Relaxed structures: Mo3WSi8

Films of Mo3WSi8 with (010) faces were cut to different thicknesses. Each has the bulk's composition, and bare surfaces. Indices refer to the conventional cell of the ordered crystal (Immm). On the tetragonal axes of the simpler crystal in which W and Mo aren't told apart, (010) is of the type {001}. The in-plane lattice was held at the bulk's, and all atoms relaxed.

Mo3WSi8 (Immm), relaxed in PBEsol (VASP):
{"group": "Immm", "cell": {"a": 4.52, "b": 7.821, "c": 9.038}, "sites": [["Mo", "2c", 0, 0, 0.5], ["Mo", "4j", 0, 0.5, 0.2498], ["Si", "4g", 0, 0.3354, 0], ["Si", "4h", 0, 0.3349, 0.5], ["Si", "8l", 0, 0.165, 0.2504], ["W", "2a", 0, 0, 0]]}

The (010) surface of Mo3WSi8 (Immm), 3.9 Å film, relaxed in PBEsol (VASP):
12
Lattice="4.5199 0 0 0 9.0377 0 0 0 15.5823" pbc="T T F"
Si 0 0 6.575
Si 2.26 2.259 6.569
Si 0 4.519 6.562
Si 2.26 6.778 6.569
Mo 2.26 0 7.791
Mo 0 2.26 7.791
W 2.26 4.519 7.791
Mo 0 6.777 7.791
Si 0 0 9.007
Si 2.26 2.259 9.014
Si 0 4.519 9.02
Si 2.26 6.778 9.014

The (010) surface of Mo3WSi8 (Immm), 7.8 Å film, relaxed in PBEsol (VASP):
24
Lattice="4.5199 0 0 0 9.0377 0 0 0 19.4926" pbc="T T F"
Si 0 0 6.61
Si 2.26 2.248 6.612
Si 0 4.519 6.6
Si 2.26 6.789 6.612
Mo 2.26 0 7.824
Mo 0 2.256 7.827
W 2.26 4.519 7.812
Mo 0 6.782 7.827
Si 0 0 9.114
Si 2.26 2.257 9.117
Si 0 4.519 9.111
Si 2.26 6.78 9.117
Si 2.26 0 10.381
Si 0 2.261 10.376
Si 2.26 4.519 10.379
Si 0 6.776 10.376
W 0 0 11.681
Mo 2.26 2.263 11.666
Mo 0 4.519 11.669
Mo 2.26 6.775 11.666
Si 2.26 0 12.892
Si 0 2.271 12.88
Si 2.26 4.519 12.883
Si 0 6.767 12.88

The (010) surface of Mo3WSi8 (Immm), 11.7 Å film, relaxed in PBEsol (VASP):
36
Lattice="4.5199 0 0 0 9.0377 0 0 0 23.4029" pbc="T T F"
Si 0 0 6.602
Si 2.26 2.252 6.602
Si 0 4.519 6.598
Si 2.26 6.786 6.602
Mo 2.26 0 7.813
Mo 0 2.256 7.818
W 2.26 4.519 7.811
Mo 0 6.782 7.818
Si 0 0 9.095
Si 2.26 2.256 9.098
Si 0 4.519 9.098
Si 2.26 6.782 9.098
Si 2.26 0 10.398
Si 0 2.264 10.398
Si 2.26 4.519 10.4
Si 0 6.774 10.398
W 0 0 11.701
Mo 2.26 2.261 11.701
Mo 0 4.519 11.701
Mo 2.26 6.777 11.701
Si 2.26 0 13.005
Si 0 2.264 13.005
Si 2.26 4.519 13.003
Si 0 6.774 13.005
Si 0 0 14.308
Si 2.26 2.256 14.305
Si 0 4.519 14.305
Si 2.26 6.782 14.305
Mo 2.26 0 15.59
Mo 0 2.256 15.585
W 2.26 4.519 15.592
Mo 0 6.782 15.585
Si 0 0 16.801
Si 2.26 2.252 16.801
Si 0 4.519 16.805
Si 2.26 6.786 16.801
